Relaxed structures: GeSiCSn

In GeSiCSn, every Ge atom was replaced by Ti or Pb. Each began in the structure of GeSiCSn, and the atoms and the lattice relaxed within its symmetry.

GeSiCSn (R3m), unstable to distortion according to a learned potential, relaxed in rev-vdW-DF2 (VASP):
{"group": "R3m", "cell": {"a": 3.105, "c": 25.408}, "sites": [["C", "3a", 0, 0, 0.9917], ["Ge", "3a", 0, 0, 0.5379], ["Si", "3a", 0, 0, 0.6371], ["Sn", "3a", 0, 0, 0.0833]]}

TiSiCSn (R3m), spin-polarized, unstable to distortion according to a learned potential, relaxed in rev-vdW-DF2 (VASP):
{"group": "R3m", "cell": {"a": 3.104, "c": 23.48}, "sites": [["C", "3a", 0, 0, 0.0029], ["Si", "3a", 0, 0, 0.3631], ["Sn", "3a", 0, 0, 0.9078], ["Ti", "3a", 0, 0, 0.4762]]}

PbSiCSn (R3m), unstable to distortion according to a learned potential, relaxed in rev-vdW-DF2 (VASP):
{"group": "R3m", "cell": {"a": 3.199, "c": 27.031}, "sites": [["C", "3a", 0, 0, 0.993], ["Pb", "3a", 0, 0, 0.536], ["Si", "3a", 0, 0, 0.6414], ["Sn", "3a", 0, 0, 0.0796]]}

PbSiCSn (R3m), held on the lattice of GeSiCSn, relaxed in rev-vdW-DF2 (VASP):
{"group": "R3m", "cell": {"a": 3.105, "c": 25.413}, "sites": [["C", "3a", 0, 0, 0.0069], ["Pb", "3a", 0, 0, 0.467], ["Si", "3a", 0, 0, 0.3595], ["Sn", "3a", 0, 0, 0.9167]]}
